Monoclinic Mn2VMoO8 from first principles

The starting structure is that of MnMoO4 (C2/m), with the Mo on one of its sites replaced by V.

Method
VASP relaxed the atoms and the lattice in PBE+U, with PBE PAW potentials (O, V_pv, Mn_pv, Mo_pv), a 520 eV cutoff, Gaussian smearing of 0.05 eV, U = 3.25 eV on V d, U = 3.9 eV on Mn d, U = 4.38 eV on Mo d and 4×4×3 k-points along the computed cell's own vectors. r2SCAN was run once at that geometry, with no U, from the same starting spins. The spins are collinear and spin–orbit coupling is left out, so no moment has an orbital part. An atom's moment is the part within a sphere round it, so the atoms' moments needn't add up to the cell's. In a test, such moments on V to Ni lay typically 0.2 to 0.4 μB from measured ordered moments. In a test, a search of spin orders like the one below ended with antiparallel spins for three in four known antiferromagnets, and with parallel ones for seven in eight ferromagnets.

Computing times, on virtual CPUs of a shared Intel Xeon server
Method | k-points | Work | Runs | Total CPU time
PBE+U (VASP) | 4×4×3 | 1 cell of 24 atoms, relaxed | 7 | 4.7 h
r2SCAN (VASP) | 4×4×3 | 1 cell of 24 atoms, fixed geometry | 1 | 82 min
A total includes any relaxation, mostly from another method's geometry, and further runs for band edges, spin states, other properties or references, whose cells and meshes can differ.

A machine-learned potential finds that the relaxed structure, once disturbed, distorts and gains about 9 meV per atom or more. In a metal, r2SCAN tends to overstate moments. The PBE+U formation energy is against the pure elements, each relaxed by the same method but with no U on V, Mn or Mo. It includes the fitted corrections of Wang et al. (2021) that the Materials Project uses: −0.687 eV for each O, −1.700 eV for each V, −1.668 eV for each Mn and −3.202 eV for each Mo. In a test on known compounds, such values lay typically 0.05 eV per atom from measured enthalpies, and over 0.18 in one case of ten. It doesn't show whether the crystal is stable against other compounds.

Structure
The crystal is monoclinic (C2/m). Its 24-atom cell in extended XYZ format, in Å:
24
Lattice="5.1342 -4.5613 -0.0202 5.1342 4.5613 -0.0202 -2.0724 0 7.0195" pbc="T T T"
O 2.75 -1.46 3.251
O 5.446 -1.46 3.728
O 5.446 1.46 3.728
O 2.75 1.46 3.251
O 4.204 -3.175 1.305
O 3.992 -3.175 5.674
O 3.992 3.175 5.674
O 4.204 3.175 1.305
O 7.904 0 3.304
O 0.292 0 3.676
O 1.728 0 1.095
O 6.468 0 5.884
O 6.303 1.344 0.783
O 1.893 -1.344 6.196
O 1.893 1.344 6.196
O 6.303 -1.344 0.783
V 1.954 0 2.805
V 6.242 0 4.174
Mn 4.098 -2.881 3.49
Mn 4.098 2.881 3.49
Mn 7.842 0 0.91
Mn 0.354 0 6.069
Mo 5.134 -2.35 -0.02
Mo 5.134 2.35 -0.02

Spin moments in μB, in the same order of atoms:
PBE+U: −0.08 −0.08 −0.08 −0.08 −0.02 −0.02 −0.02 −0.02 −0.07 −0.07 0.00 0.00 −0.01 −0.01 −0.01 −0.01 0.20 0.20 4.17 4.17 4.41 4.41 0.21 0.21
r2SCAN: −0.03 −0.03 −0.03 −0.03 0.01 0.01 0.01 0.01 −0.02 −0.02 0.03 0.03 0.02 0.02 0.02 0.02 0.21 0.21 4.04 4.04 4.24 4.24 0.19 0.19

Results
Property | Method and value
Net spin moment of the 24-atom cell | PBE+U gives 18.00 μB, r2SCAN gives 18.00 μB
Formation energy | PBE+U gives −2.125 eV/atom
Volume | PBE+U gives 13.68 Å³ per atom

In PBE+U the state given has parallel spins, and no gap or one of under 0.1 eV. Its spins started with sizes of 3 μB on V, 5 μB on Mn and 1 μB on Mo. The crystal was first relaxed from a start with parallel spins, and two other patterns of signs were then tried at that geometry. The first state is the one given. The nearest other had antiparallel spins that don't cancel, with a net moment of 0.90 μB for this cell, and lay 11 meV per atom of Mn above it. An order that wasn't tried may lie lower. The relaxation kept the symmetry of the atoms and their starting spins. Any distortions of under 0.02 Å were then averaged out.